Relaxed structures: ZrMo2O8

In ZrMo2O8, every Mo atom was replaced by Te or Re. Each began in the structure of ZrMo2O8, and the atoms and the lattice relaxed within its symmetry.

ZrRe2O8 (P-3m1), held on the lattice of ZrMo2O8, relaxed in PBE+D3(BJ) (VASP) (doubtful):
{"group": "P-3m1", "cell": {"a": 5.925, "c": 5.826}, "sites": [["O", "2d", "1/3", "2/3", 0.6072], ["O", "6i", 0.1698, 0.3395, 0.1969], ["Re", "2d", "1/3", "2/3", 0.3081], ["Zr", "1a", 0, 0, 0]]}
